Relaxed structures: WRu2Ni

A uniaxial stress strained WRu2Ni along [001]. Positive strain is tensile. The atoms and the rest of the lattice relaxed, so that the only stress is the imposed one.

WRu2Ni (P4/mmm), relaxed in optB86b-vdW (VASP):
{"group": "P4/mmm", "cell": {"a": 3.817, "c": 3.656}, "sites": [["Ni", "1c", 0.5, 0.5, 0], ["Ru", "2e", 0, 0.5, 0.5], ["W", "1a", 0, 0, 0]]}

WRu2Ni (P4/mmm), relaxed in r2SCAN-L (VASP):
{"group": "P4/mmm", "cell": {"a": 3.843, "c": 3.669}, "sites": [["Ni", "1c", 0.5, 0.5, 0], ["Ru", "2e", 0, 0.5, 0.5], ["W", "1a", 0, 0, 0]]}

WRu2Ni (P4/mmm), -2% uniaxial strain along [001], relaxed in r2SCAN (our DFT code):
{"group": "P4/mmm", "cell": {"a": 3.852, "c": 3.57}, "sites": [["Ni", "1c", 0.5, 0.5, 0], ["Ru", "2e", 0, 0.5, 0.5], ["W", "1a", 0, 0, 0]]}

WRu2Ni (P4/mmm), -2% uniaxial strain along [001], relaxed in PBEsol (our DFT code):
{"group": "P4/mmm", "cell": {"a": 3.828, "c": 3.573}, "sites": [["Ni", "1c", 0.5, 0.5, 0], ["Ru", "2e", 0, 0.5, 0.5], ["W", "1a", 0, 0, 0]]}

WRu2Ni (P4/mmm), -2% uniaxial strain along [001], relaxed in optB86b-vdW (VASP):
{"group": "P4/mmm", "cell": {"a": 3.848, "c": 3.582}, "sites": [["Ni", "1c", 0.5, 0.5, 0], ["Ru", "2e", 0, 0.5, 0.5], ["W", "1a", 0, 0, 0]]}

WRu2Ni (P4/mmm), -2% uniaxial strain along [001], relaxed in r2SCAN-L (VASP):
{"group": "P4/mmm", "cell": {"a": 3.874, "c": 3.596}, "sites": [["Ni", "1c", 0.5, 0.5, 0], ["Ru", "2e", 0, 0.5, 0.5], ["W", "1a", 0, 0, 0]]}

WRu2Ni (P4/mmm), -2% uniaxial strain along [001], relaxed in r2SCAN+rVV10 (our DFT code):
{"group": "P4/mmm", "cell": {"a": 3.841, "c": 3.563}, "sites": [["Ni", "1c", 0.5, 0.5, 0], ["Ru", "2e", 0, 0.5, 0.5], ["W", "1a", 0, 0, 0]]}

WRu2Ni (P4/mmm), -2% uniaxial strain along [001], relaxed in HSE06 (our DFT code):
{"group": "P4/mmm", "cell": {"a": 3.84, "c": 3.542}, "sites": [["Ni", "1c", 0.5, 0.5, 0], ["Ru", "2e", 0, 0.5, 0.5], ["W", "1a", 0, 0, 0]]}

WRu2Ni (P4/mmm), -1% uniaxial strain along [001], relaxed in r2SCAN (our DFT code):
{"group": "P4/mmm", "cell": {"a": 3.836, "c": 3.607}, "sites": [["Ni", "1c", 0.5, 0.5, 0], ["Ru", "2e", 0, 0.5, 0.5], ["W", "1a", 0, 0, 0]]}

WRu2Ni (P4/mmm), -1% uniaxial strain along [001], relaxed in PBEsol (our DFT code):
{"group": "P4/mmm", "cell": {"a": 3.812, "c": 3.61}, "sites": [["Ni", "1c", 0.5, 0.5, 0], ["Ru", "2e", 0, 0.5, 0.5], ["W", "1a", 0, 0, 0]]}

WRu2Ni (P4/mmm), -1% uniaxial strain along [001], relaxed in optB86b-vdW (VASP):
{"group": "P4/mmm", "cell": {"a": 3.832, "c": 3.619}, "sites": [["Ni", "1c", 0.5, 0.5, 0], ["Ru", "2e", 0, 0.5, 0.5], ["W", "1a", 0, 0, 0]]}

WRu2Ni (P4/mmm), -1% uniaxial strain along [001], relaxed in r2SCAN-L (VASP):
{"group": "P4/mmm", "cell": {"a": 3.858, "c": 3.633}, "sites": [["Ni", "1c", 0.5, 0.5, 0], ["Ru", "2e", 0, 0.5, 0.5], ["W", "1a", 0, 0, 0]]}

WRu2Ni (P4/mmm), -1% uniaxial strain along [001], relaxed in r2SCAN+rVV10 (our DFT code):
{"group": "P4/mmm", "cell": {"a": 3.825, "c": 3.599}, "sites": [["Ni", "1c", 0.5, 0.5, 0], ["Ru", "2e", 0, 0.5, 0.5], ["W", "1a", 0, 0, 0]]}

WRu2Ni (P4/mmm), -1% uniaxial strain along [001], relaxed in HSE06 (our DFT code):
{"group": "P4/mmm", "cell": {"a": 3.825, "c": 3.578}, "sites": [["Ni", "1c", 0.5, 0.5, 0], ["Ru", "2e", 0, 0.5, 0.5], ["W", "1a", 0, 0, 0]]}

WRu2Ni (P4/mmm), +1% uniaxial strain along [001], relaxed in r2SCAN (our DFT code):
{"group": "P4/mmm", "cell": {"a": 3.806, "c": 3.68}, "sites": [["Ni", "1c", 0.5, 0.5, 0], ["Ru", "2e", 0, 0.5, 0.5], ["W", "1a", 0, 0, 0]]}

WRu2Ni (P4/mmm), +1% uniaxial strain along [001], relaxed in PBEsol (our DFT code):
{"group": "P4/mmm", "cell": {"a": 3.783, "c": 3.683}, "sites": [["Ni", "1c", 0.5, 0.5, 0], ["Ru", "2e", 0, 0.5, 0.5], ["W", "1a", 0, 0, 0]]}

WRu2Ni (P4/mmm), +1% uniaxial strain along [001], relaxed in optB86b-vdW (VASP):
{"group": "P4/mmm", "cell": {"a": 3.803, "c": 3.692}, "sites": [["Ni", "1c", 0.5, 0.5, 0], ["Ru", "2e", 0, 0.5, 0.5], ["W", "1a", 0, 0, 0]]}

WRu2Ni (P4/mmm), +1% uniaxial strain along [001], relaxed in r2SCAN-L (VASP):
{"group": "P4/mmm", "cell": {"a": 3.828, "c": 3.706}, "sites": [["Ni", "1c", 0.5, 0.5, 0], ["Ru", "2e", 0, 0.5, 0.5], ["W", "1a", 0, 0, 0]]}

WRu2Ni (P4/mmm), +1% uniaxial strain along [001], relaxed in r2SCAN+rVV10 (our DFT code):
{"group": "P4/mmm", "cell": {"a": 3.795, "c": 3.672}, "sites": [["Ni", "1c", 0.5, 0.5, 0], ["Ru", "2e", 0, 0.5, 0.5], ["W", "1a", 0, 0, 0]]}

WRu2Ni (P4/mmm), +1% uniaxial strain along [001], relaxed in HSE06 (our DFT code):
{"group": "P4/mmm", "cell": {"a": 3.796, "c": 3.651}, "sites": [["Ni", "1c", 0.5, 0.5, 0], ["Ru", "2e", 0, 0.5, 0.5], ["W", "1a", 0, 0, 0]]}

WRu2Ni (P4/mmm), +2% uniaxial strain along [001], relaxed in r2SCAN (our DFT code):
{"group": "P4/mmm", "cell": {"a": 3.792, "c": 3.716}, "sites": [["Ni", "1c", 0.5, 0.5, 0], ["Ru", "2e", 0, 0.5, 0.5], ["W", "1a", 0, 0, 0]]}

WRu2Ni (P4/mmm), +2% uniaxial strain along [001], relaxed in PBEsol (our DFT code):
{"group": "P4/mmm", "cell": {"a": 3.77, "c": 3.719}, "sites": [["Ni", "1c", 0.5, 0.5, 0], ["Ru", "2e", 0, 0.5, 0.5], ["W", "1a", 0, 0, 0]]}

WRu2Ni (P4/mmm), +2% uniaxial strain along [001], relaxed in optB86b-vdW (VASP):
{"group": "P4/mmm", "cell": {"a": 3.789, "c": 3.729}, "sites": [["Ni", "1c", 0.5, 0.5, 0], ["Ru", "2e", 0, 0.5, 0.5], ["W", "1a", 0, 0, 0]]}

WRu2Ni (P4/mmm), +2% uniaxial strain along [001], relaxed in r2SCAN-L (VASP):
{"group": "P4/mmm", "cell": {"a": 3.814, "c": 3.743}, "sites": [["Ni", "1c", 0.5, 0.5, 0], ["Ru", "2e", 0, 0.5, 0.5], ["W", "1a", 0, 0, 0]]}

WRu2Ni (P4/mmm), +2% uniaxial strain along [001], relaxed in r2SCAN+rVV10 (our DFT code):
{"group": "P4/mmm", "cell": {"a": 3.781, "c": 3.708}, "sites": [["Ni", "1c", 0.5, 0.5, 0], ["Ru", "2e", 0, 0.5, 0.5], ["W", "1a", 0, 0, 0]]}

WRu2Ni (P4/mmm), +2% uniaxial strain along [001], relaxed in HSE06 (our DFT code):
{"group": "P4/mmm", "cell": {"a": 3.782, "c": 3.687}, "sites": [["Ni", "1c", 0.5, 0.5, 0], ["Ru", "2e", 0, 0.5, 0.5], ["W", "1a", 0, 0, 0]]}

WRu2Ni (P4/mmm), +2% uniaxial strain along [001], other dimensions held, relaxed in r2SCAN (our DFT code):
{"group": "P4/mmm", "cell": {"a": 3.821, "c": 3.716}, "sites": [["Ni", "1c", 0.5, 0.5, 0], ["Ru", "2e", 0, 0.5, 0.5], ["W", "1a", 0, 0, 0]]}

WRu2Ni (P4/mmm), +2% uniaxial strain along [001], other dimensions held, relaxed in PBEsol (our DFT code):
{"group": "P4/mmm", "cell": {"a": 3.797, "c": 3.719}, "sites": [["Ni", "1c", 0.5, 0.5, 0], ["Ru", "2e", 0, 0.5, 0.5], ["W", "1a", 0, 0, 0]]}

WRu2Ni (P4/mmm), +2% uniaxial strain along [001], other dimensions held, relaxed in optB86b-vdW (VASP):
{"group": "P4/mmm", "cell": {"a": 3.817, "c": 3.729}, "sites": [["Ni", "1c", 0.5, 0.5, 0], ["Ru", "2e", 0, 0.5, 0.5], ["W", "1a", 0, 0, 0]]}

WRu2Ni (P4/mmm), +2% uniaxial strain along [001], other dimensions held, relaxed in r2SCAN-L (VASP):
{"group": "P4/mmm", "cell": {"a": 3.843, "c": 3.743}, "sites": [["Ni", "1c", 0.5, 0.5, 0], ["Ru", "2e", 0, 0.5, 0.5], ["W", "1a", 0, 0, 0]]}

WRu2Ni (P4/mmm), +2% uniaxial strain along [001], other dimensions held, relaxed in r2SCAN+rVV10 (our DFT code):
{"group": "P4/mmm", "cell": {"a": 3.81, "c": 3.708}, "sites": [["Ni", "1c", 0.5, 0.5, 0], ["Ru", "2e", 0, 0.5, 0.5], ["W", "1a", 0, 0, 0]]}

WRu2Ni (P4/mmm), +2% uniaxial strain along [001], other dimensions held, relaxed in HSE06 (our DFT code):
{"group": "P4/mmm", "cell": {"a": 3.81, "c": 3.687}, "sites": [["Ni", "1c", 0.5, 0.5, 0], ["Ru", "2e", 0, 0.5, 0.5], ["W", "1a", 0, 0, 0]]}
